Relaxed structures: Ti3SiGe2

One point defect at a time was put into Ti3SiGe2: Si vacancy; Ti vacancy (next to 6 Ge). The perfect cell has 36 atoms. Its lattice was held, and the atoms relaxed.

A neutral Si vacancy in Ti3SiGe2 (P63/mmc), 36-atom cell, relaxed in r2SCAN:
{"group": "P-62m", "cell": {"a": 6.187, "c": 18.67}, "sites": [["Ge", "6i", 0, 0.3339, 0.1678], ["Ge", "6i", 0, 0.67, 0.3344], ["Si", "1a", 0, 0, 0], ["Si", "2c", "1/3", "2/3", 0], ["Si", "2d", "1/3", "2/3", 0.5], ["Ti", "2e", 0, 0, 0.2518], ["Ti", "4h", "1/3", "2/3", 0.2513], ["Ti", "6i", 0, 0.3474, 0.4148], ["Ti", "6i", 0, 0.6669, 0.0865]]}

A neutral Si vacancy in Ti3SiGe2 (P63/mmc), 36-atom cell, relaxed in PBEsol:
{"group": "P-62m", "cell": {"a": 6.087, "c": 18.719}, "sites": [["Ge", "6i", 0, 0.3332, 0.1682], ["Ge", "6i", 0, 0.6672, 0.3346], ["Si", "1a", 0, 0, 0], ["Si", "2c", "1/3", "2/3", 0], ["Si", "2d", "1/3", "2/3", 0.5], ["Ti", "2e", 0, 0, 0.2525], ["Ti", "4h", "1/3", "2/3", 0.2515], ["Ti", "6i", 0, 0.3413, 0.4155], ["Ti", "6i", 0, 0.6666, 0.0869]]}

A neutral Ti vacancy (next to 6 Ge) in Ti3SiGe2 (P63/mmc), 36-atom cell, relaxed in r2SCAN:
{"group": "P-31m", "cell": {"a": 6.187, "c": 18.67}, "sites": [["Ge", "6k", 0, 0.3116, 0.4214], ["Ge", "6k", 0, 0.334, 0.0834], ["Si", "2e", 0, 0, 0.2534], ["Si", "4h", "1/3", "2/3", 0.2506], ["Ti", "1a", 0, 0, 0], ["Ti", "2c", "1/3", "2/3", 0], ["Ti", "2d", "1/3", "2/3", 0.5], ["Ti", "6k", 0, 0.332, 0.8349], ["Ti", "6k", 0, 0.3401, 0.6632]]}

A neutral Ti vacancy (next to 6 Ge) in Ti3SiGe2 (P63/mmc), 36-atom cell, relaxed in PBEsol:
{"group": "P-31m", "cell": {"a": 6.087, "c": 18.719}, "sites": [["Ge", "6k", 0, 0.3011, 0.4234], ["Ge", "6k", 0, 0.3343, 0.0835], ["Si", "2e", 0, 0, 0.2546], ["Si", "4h", "1/3", "2/3", 0.2508], ["Ti", "1a", 0, 0, 0], ["Ti", "2c", "1/3", "2/3", 0], ["Ti", "2d", "1/3", "2/3", 0.5], ["Ti", "6k", 0, 0.3312, 0.8346], ["Ti", "6k", 0, 0.346, 0.6622]]}
